Trigonal Nb3WSeTe7 from first principles

The starting structure is a calculated one, made by putting other elements into a structure from the Materials Project or the Crystallography Open Database and relaxing it with the learned potential PET-OMat.

How was it computed?
r2SCAN+rVV10: meta-GGA DFT (VASP), gave the structure
rev-vdW-DF2: plane-wave DFT (VASP), relaxed for itself

Computing times, on virtual CPUs of a shared Intel Xeon server
Method | k-points | One run
r2SCAN+rVV10 (VASP) | 11×11×11 | 7.4 min on 16 CPUs
rev-vdW-DF2 (VASP) | 11×11×11 | 4.1 min on 16 CPUs
OFR2 (VASP) | 11×11×11 | 4.7 min on 16 CPUs
One run is the wall time to compute the 12-atom cell from scratch, at fixed geometry with those k-points, plus any analysis of its bands, orbitals and charges, which differs between methods.

The density of states is a broadened average over interpolated bands, and can be 20% or more from the value at the Fermi level itself.

Where are the atoms?
data_Nb3WSeTe7
_symmetry_space_group_name_H-M 'R3m'
_symmetry_Int_Tables_number 160
_cell_length_a 3.62
_cell_length_b 3.62
_cell_length_c 82.871
_cell_angle_alpha 90
_cell_angle_beta 90
_cell_angle_gamma 120
loop_
_atom_site_label
_atom_site_fract_x
_atom_site_fract_y
_atom_site_fract_z
Se1 0 0 0.396
Nb1 0 0 0.0019
Nb2 0 0 0.2509
Nb3 0 0 0.4997
Te1 0 0 0.144
Te2 0 0 0.1886
Te3 0 0 0.4362
Te4 0 0 0.6463
Te5 0 0 0.6909
Te6 0 0 0.8952
Te7 0 0 0.9398
W1 0 0 0.7479

What does the calculation predict?
Formation energy (eV/atom): r2SCAN+rVV10 gives −0.444, rev-vdW-DF2 gives −0.374
Volume per atom (Å³): r2SCAN+rVV10 gives 26.12, rev-vdW-DF2 gives 25.54
Density of states within 0.4 eV of E_F (states/eV per atom): r2SCAN+rVV10 gives 0.58, rev-vdW-DF2 gives 0.64

It has no band gap in r2SCAN+rVV10, and the states at the Fermi level are mainly Nb d and Te p.